Relaxed structures: Al3B5N8

Hydrostatic pressure was applied to Al3B5N8. The atoms and the lattice relaxed at each pressure.

Al3B5N8 (Imm2), unstable to distortion according to a learned potential, relaxed in PBE+D3(BJ) (VASP):
{"group": "Imm2", "cell": {"a": 2.706, "b": 26.854, "c": 4.601}, "sites": [["Al", "2b", 0, 0.5, 0.9292], ["Al", "4d", 0, 0.2334, 0.1903], ["B", "2a", 0, 0, 0.9326], ["B", "4d", 0, 0.1223, 0.9234], ["B", "4d", 0, 0.3743, 0.9254], ["N", "2a", 0, 0, 0.6366], ["N", "2b", 0, 0.5, 0.5628], ["N", "4d", 0, 0.1236, 0.2563], ["N", "4d", 0, 0.279, 0.9148], ["N", "4d", 0, 0.377, 0.2591]]}

Al3B5N8 (Imm2), unstable to distortion according to a learned potential, relaxed in optB88-vdW (SIESTA):
{"group": "Imm2", "cell": {"a": 2.732, "b": 26.424, "c": 4.64}, "sites": [["Al", "2a", 0, 0, 0.063], ["Al", "4d", 0, 0.2672, 0.8098], ["B", "2b", 0, 0.5, 0.0603], ["B", "4d", 0, 0.1252, 0.0778], ["B", "4d", 0, 0.3787, 0.0802], ["N", "2a", 0, 0, 0.429], ["N", "2b", 0, 0.5, 0.3572], ["N", "4d", 0, 0.1221, 0.7442], ["N", "4d", 0, 0.2207, 0.0859], ["N", "4d", 0, 0.377, 0.7473]]}

Al3B5N8 (Imm2), at 1.5 GPa, relaxed in PBE+D3(BJ) (VASP):
{"group": "Imm2", "cell": {"a": 2.739, "b": 21.77, "c": 4.682}, "sites": [["Al", "2b", 0, 0.5, 0.8427], ["Al", "4d", 0, 0.222, 0.8759], ["B", "2a", 0, 0, 0.8376], ["B", "4d", 0, 0.1184, 0.1625], ["B", "4d", 0, 0.3569, 0.149], ["N", "2a", 0, 0, 0.1329], ["N", "2b", 0, 0.5, 0.2081], ["N", "4d", 0, 0.1316, 0.8423], ["N", "4d", 0, 0.2812, 0.1375], ["N", "4d", 0, 0.3791, 0.8221]]}

Al3B5N8 (Imm2), at 1.5 GPa, relaxed in optB88-vdW (SIESTA):
{"group": "Imm2", "cell": {"a": 2.765, "b": 21.933, "c": 4.718}, "sites": [["Al", "2b", 0, 0.5, 0.8429], ["Al", "4d", 0, 0.2222, 0.8761], ["B", "2a", 0, 0, 0.8385], ["B", "4d", 0, 0.1183, 0.1615], ["B", "4d", 0, 0.3575, 0.1482], ["N", "2a", 0, 0, 0.1347], ["N", "2b", 0, 0.5, 0.2079], ["N", "4d", 0, 0.1315, 0.8414], ["N", "4d", 0, 0.281, 0.1393], ["N", "4d", 0, 0.3794, 0.8215]]}

Al3B5N8 (Imm2), at 3 GPa, relaxed in PBE+D3(BJ) (VASP):
{"group": "Imm2", "cell": {"a": 2.736, "b": 21.47, "c": 4.678}, "sites": [["Al", "2a", 0, 0, 0.8441], ["Al", "4d", 0, 0.2782, 0.8742], ["B", "2b", 0, 0.5, 0.8381], ["B", "4d", 0, 0.1418, 0.1491], ["B", "4d", 0, 0.3836, 0.1627], ["N", "2a", 0, 0, 0.2093], ["N", "2b", 0, 0.5, 0.1335], ["N", "4d", 0, 0.1191, 0.823], ["N", "4d", 0, 0.2184, 0.1357], ["N", "4d", 0, 0.3696, 0.8429]]}

Al3B5N8 (Imm2), at 3 GPa, relaxed in optB88-vdW (SIESTA):
{"group": "Imm2", "cell": {"a": 2.761, "b": 21.641, "c": 4.714}, "sites": [["Al", "2a", 0, 0, 0.8431], ["Al", "4d", 0, 0.2781, 0.8759], ["B", "2b", 0, 0.5, 0.8379], ["B", "4d", 0, 0.1414, 0.1483], ["B", "4d", 0, 0.3835, 0.1616], ["N", "2a", 0, 0, 0.2081], ["N", "2b", 0, 0.5, 0.1343], ["N", "4d", 0, 0.119, 0.822], ["N", "4d", 0, 0.2186, 0.1388], ["N", "4d", 0, 0.3697, 0.8417]]}
